Tetragonal Pd7SnP2Te2 from first principles

The starting structure is a calculated one from the Alexandria database (agm004592406).

Method
The geometry is from r2SCAN (our DFT code, 500 eV cutoff) under symmetry constraints. Single-point runs followed with the hybrid HSE06 (our DFT code). Values from PBEsol (our DFT code) and the machine-learned potential PET-OMat-S follow a separate relaxation.

Computing times, on virtual CPUs of a shared AMD EPYC server
Method | k-points | One run
r2SCAN (our DFT code) | 8×8×8 | 71 s on 4 CPUs
r2SCAN (VASP) | 8×8×8 | not given
PBEsol (our DFT code) | 8×8×8 | 89 s on 1 CPU
TM (VASP) | 8×8×8 | not given
r2SCAN+SOC (our DFT code) | 8×8×8 | 1.7 min on 4 CPUs
HSE06 (our DFT code) | 8×8×8 | 68 s on 16 CPUs
PET-OMat-S | n/a | under 1 s on 1 CPU
One run is the wall time to compute the 12-atom cell from scratch, at fixed geometry with those k-points, plus any analysis of its bands, orbitals and charges, which differs between methods.

The formation energy's elemental references include orthorhombic P. HSE06 tends to make a metal's bands too wide and its moments too large, so a GGA is often nearer to measurement. The density of states is a broadened average over interpolated bands, and can be 20% or more from the value at the Fermi level itself.

Properties
Method | Formation energy (eV/atom) | Bulk modulus (GPa) | Density of states within 0.4 eV of E_F (states/eV per atom) | Shear modulus (GPa)
r2SCAN | −0.458 | n/a | 0.38 | n/a
PBEsol | −0.481 | 129 | 0.38 | 44
PET-OMat-S | −0.457 | 109 | n/a | 35
HSE06 | n/a | n/a | 0.32 | n/a

Stability
At 0 K, PBEsol finds no imaginary vibration at the zone centre.

Structure
The crystal is tetragonal (I4/mmm). Its primitive cell in fractional coordinates:
a, b, c = 3.942, 3.942, 14.621 Å; α, β, γ = 97.75°, 82.25°, 90°
P 0.118 0.882 0.7641
P 0.882 0.118 0.2359
Pd 0 0 0
Pd 0.1976 0.8024 0.6049
Pd 0.8024 0.1976 0.3951
Pd 0.5734 0.9266 0.8532
Pd 0.4266 0.0734 0.1468
Pd 0.0734 0.4266 0.8532
Pd 0.9266 0.5734 0.1468
Sn 0.5 0.5 0
Te 0.2919 0.7081 0.4163
Te 0.7081 0.2919 0.5837